Relaxed structures: In4Al2PAs5

In In4Al2PAs5, every P atom was replaced by N or Sb. Each began in the structure of In4Al2PAs5, and the atoms and the lattice relaxed within its symmetry.

In4Al2PAs5 (P3m1), relaxed in PBEsol (VASP):
{"group": "P3m1", "cell": {"a": 4.172, "c": 20.607}, "sites": [["Al", "1a", 0, 0, 0.1705], ["Al", "1c", "2/3", "1/3", 0.6655], ["As", "1a", 0, 0, 0.6296], ["As", "1a", 0, 0, 0.9593], ["As", "1c", "2/3", "1/3", 0.1343], ["As", "1c", "2/3", "1/3", 0.4546], ["As", "1c", "2/3", "1/3", 0.785], ["In", "1a", 0, 0, 0.5014], ["In", "1a", 0, 0, 0.832], ["In", "1c", "2/3", "1/3", 0.0061], ["In", "1c", "2/3", "1/3", 0.327], ["P", "1a", 0, 0, 0.2858]]}

In4Al2PAs5 (P3m1), relaxed in GAM (VASP):
{"group": "P3m1", "cell": {"a": 4.265, "c": 21.11}, "sites": [["Al", "1a", 0, 0, 0.1725], ["Al", "1c", "2/3", "1/3", 0.6661], ["As", "1a", 0, 0, 0.6296], ["As", "1a", 0, 0, 0.9596], ["As", "1c", "2/3", "1/3", 0.1353], ["As", "1c", "2/3", "1/3", 0.4537], ["As", "1c", "2/3", "1/3", 0.7846], ["In", "1a", 0, 0, 0.5006], ["In", "1a", 0, 0, 0.8316], ["In", "1c", "2/3", "1/3", 0.0065], ["In", "1c", "2/3", "1/3", 0.3255], ["P", "1a", 0, 0, 0.2852]]}

In4Al2PAs5 (P3m1), relaxed in HSE06 (VASP):
{"group": "P3m1", "cell": {"a": 4.18, "c": 20.631}, "sites": [["Al", "1a", 0, 0, 0.1706], ["Al", "1c", "2/3", "1/3", 0.6658], ["As", "1a", 0, 0, 0.6298], ["As", "1a", 0, 0, 0.9593], ["As", "1c", "2/3", "1/3", 0.1342], ["As", "1c", "2/3", "1/3", 0.4548], ["As", "1c", "2/3", "1/3", 0.785], ["In", "1a", 0, 0, 0.5014], ["In", "1a", 0, 0, 0.8317], ["In", "1c", "2/3", "1/3", 0.0059], ["In", "1c", "2/3", "1/3", 0.327], ["P", "1a", 0, 0, 0.2857]]}

In4Al2NAs5 (P3m1), relaxed in PBEsol (VASP):
{"group": "P3m1", "cell": {"a": 4.079, "c": 20.046}, "sites": [["Al", "1a", 0, 0, 0.191], ["Al", "1c", "2/3", "1/3", 0.6613], ["As", "1a", 0, 0, 0.6226], ["As", "1a", 0, 0, 0.966], ["As", "1c", "2/3", "1/3", 0.1485], ["As", "1c", "2/3", "1/3", 0.4404], ["As", "1c", "2/3", "1/3", 0.7841], ["In", "1a", 0, 0, 0.491], ["In", "1a", 0, 0, 0.8356], ["In", "1c", "2/3", "1/3", 0.0174], ["In", "1c", "2/3", "1/3", 0.309], ["N", "1a", 0, 0, 0.2841]]}

In4Al2SbAs5 (P3m1), relaxed in PBEsol (VASP):
{"group": "P3m1", "cell": {"a": 4.244, "c": 21.075}, "sites": [["Al", "1a", 0, 0, 0.1571], ["Al", "1c", "2/3", "1/3", 0.6684], ["As", "1a", 0, 0, 0.6347], ["As", "1a", 0, 0, 0.9544], ["As", "1c", "2/3", "1/3", 0.1241], ["As", "1c", "2/3", "1/3", 0.4652], ["As", "1c", "2/3", "1/3", 0.7855], ["In", "1a", 0, 0, 0.5091], ["In", "1a", 0, 0, 0.8293], ["In", "1c", "2/3", "1/3", 0.3412], ["In", "1c", "2/3", "1/3", 0.998], ["Sb", "1a", 0, 0, 0.2839]]}

In4Al2SbAs5 (P3m1), relaxed in GAM (VASP):
{"group": "P3m1", "cell": {"a": 4.361, "c": 21.667}, "sites": [["Al", "1a", 0, 0, 0.1585], ["Al", "1c", "2/3", "1/3", 0.6695], ["As", "1a", 0, 0, 0.6347], ["As", "1a", 0, 0, 0.9543], ["As", "1c", "2/3", "1/3", 0.1245], ["As", "1c", "2/3", "1/3", 0.4646], ["As", "1c", "2/3", "1/3", 0.7852], ["In", "1a", 0, 0, 0.5086], ["In", "1a", 0, 0, 0.8289], ["In", "1c", "2/3", "1/3", 0.34], ["In", "1c", "2/3", "1/3", 0.998], ["Sb", "1a", 0, 0, 0.2841]]}
